Orthorhombic Ba2AgO3 from first principles

The starting structure is a calculated one, made by putting other elements into a structure from the Materials Project or the Crystallography Open Database and relaxing it with the learned potential PET-OMat.

The geometry is from r2SCAN (500 eV cutoff) under symmetry constraints. Values from the hybrid HSE06, PBEsol and the machine-learned potential MACE-MPA-0 follow a separate relaxation.

Computing times, on virtual CPUs of a shared AMD EPYC server
Method | k-points | One run
r2SCAN | 10×10×10 | 1.7 min on 1 CPU
PBEsol | 10×10×10 | 2 min on 1 CPU
r2SCAN (second run) | 10×10×10 | 80 s on 1 CPU
HSE06 | 8×8×8 | 59 s on 6 CPUs
MACE-MPA-0 | n/a | under 1 s on 1 CPU
One run is the wall time to compute the 6-atom cell from scratch, at fixed geometry with those k-points, plus any analysis of its bands, orbitals and charges, which differs between methods.

HSE06 tends to make a metal's bands too wide and its moments too large, so a GGA is often nearer to measurement. The density of states is a broadened average over interpolated bands, and can be 20% or more from the value at the Fermi level itself.

The crystal is orthorhombic (Immm). Its primitive cell in POSCAR format:
Ba2AgO3
1.0
-3.7484 0 0
0 4.3053 0
1.8742 -2.1526 -6.7585
O Ag Ba
3 1 2
Direct
0 0.5 0
0.8423 0.8423 0.6846
0.1577 0.1577 0.3154
0 0 0
0.6473 0.6473 0.2945
0.3527 0.3527 0.7055

At 0 K, r2SCAN finds no imaginary vibration at the zone centre.

Formation energy (eV/atom): r2SCAN gives −2.047, HSE06 gives −1.791, PBEsol gives −1.929, MACE-MPA-0 gives −1.939
Volume per atom (Å³): r2SCAN gives 18.18, HSE06 gives 18.12, PBEsol gives 17.65, MACE-MPA-0 gives 18.97
Bulk modulus (GPa): HSE06 gives 84, PBEsol gives 88, MACE-MPA-0 gives 73
Density of states at E_F (states/eV per atom): r2SCAN gives 0.11, HSE06 gives 0.08, PBEsol gives 0.11
Shear modulus (GPa): HSE06 gives 39, PBEsol gives 40, MACE-MPA-0 gives 34
Debye temperature from elasticity (K): HSE06 gives 308, PBEsol gives 311, MACE-MPA-0 gives 292
Highest phonon at Γ (cm⁻¹): r2SCAN gives 492, HSE06 gives 484, PBEsol gives 489, MACE-MPA-0 gives 442

It has no band gap in r2SCAN, and the states at the Fermi level are mainly O p and Ag d. It has none in HSE06 either.